Relaxed structures: Ca2ZnN2

Hydrostatic pressure was applied to Ca2ZnN2. The atoms and the lattice relaxed at each pressure.

Ca2ZnN2 (I4/mmm), relaxed in PBEsol (Quantum ESPRESSO):
{"group": "I4/mmm", "cell": {"a": 3.542, "c": 12.439}, "sites": [["Ca", "4e", 0, 0, 0.3369], ["N", "4e", 0, 0, 0.1463], ["Zn", "2a", 0, 0, 0]]}

Ca2ZnN2 (I4/mmm), at 4 GPa, relaxed in PBEsol (Quantum ESPRESSO):
{"group": "I4/mmm", "cell": {"a": 3.486, "c": 12.319}, "sites": [["Ca", "4e", 0, 0, 0.3376], ["N", "4e", 0, 0, 0.1468], ["Zn", "2a", 0, 0, 0]]}

Ca2ZnN2 (I4/mmm), at 4 GPa, relaxed in PBE (VASP):
{"group": "I4/mmm", "cell": {"a": 3.533, "c": 12.472}, "sites": [["Ca", "4e", 0, 0, 0.3373], ["N", "4e", 0, 0, 0.1469], ["Zn", "2a", 0, 0, 0]]}

Ca2ZnN2 (I4/mmm), at 8 GPa, relaxed in PBEsol (Quantum ESPRESSO):
{"group": "I4/mmm", "cell": {"a": 3.439, "c": 12.209}, "sites": [["Ca", "4e", 0, 0, 0.3382], ["N", "4e", 0, 0, 0.1473], ["Zn", "2a", 0, 0, 0]]}

Ca2ZnN2 (I4/mmm), at 8 GPa, relaxed in PBE (VASP):
{"group": "I4/mmm", "cell": {"a": 3.482, "c": 12.355}, "sites": [["Ca", "4e", 0, 0, 0.3379], ["N", "4e", 0, 0, 0.1473], ["Zn", "2a", 0, 0, 0]]}

Ca2ZnN2 (I4/mmm), at 16 GPa, relaxed in PBEsol (Quantum ESPRESSO):
{"group": "I4/mmm", "cell": {"a": 3.367, "c": 12.012}, "sites": [["Ca", "4e", 0, 0, 0.3392], ["N", "4e", 0, 0, 0.1482], ["Zn", "2a", 0, 0, 0]]}

Ca2ZnN2 (I4/mmm), at 16 GPa, relaxed in PBE (VASP):
{"group": "I4/mmm", "cell": {"a": 3.403, "c": 12.148}, "sites": [["Ca", "4e", 0, 0, 0.339], ["N", "4e", 0, 0, 0.1482], ["Zn", "2a", 0, 0, 0]]}
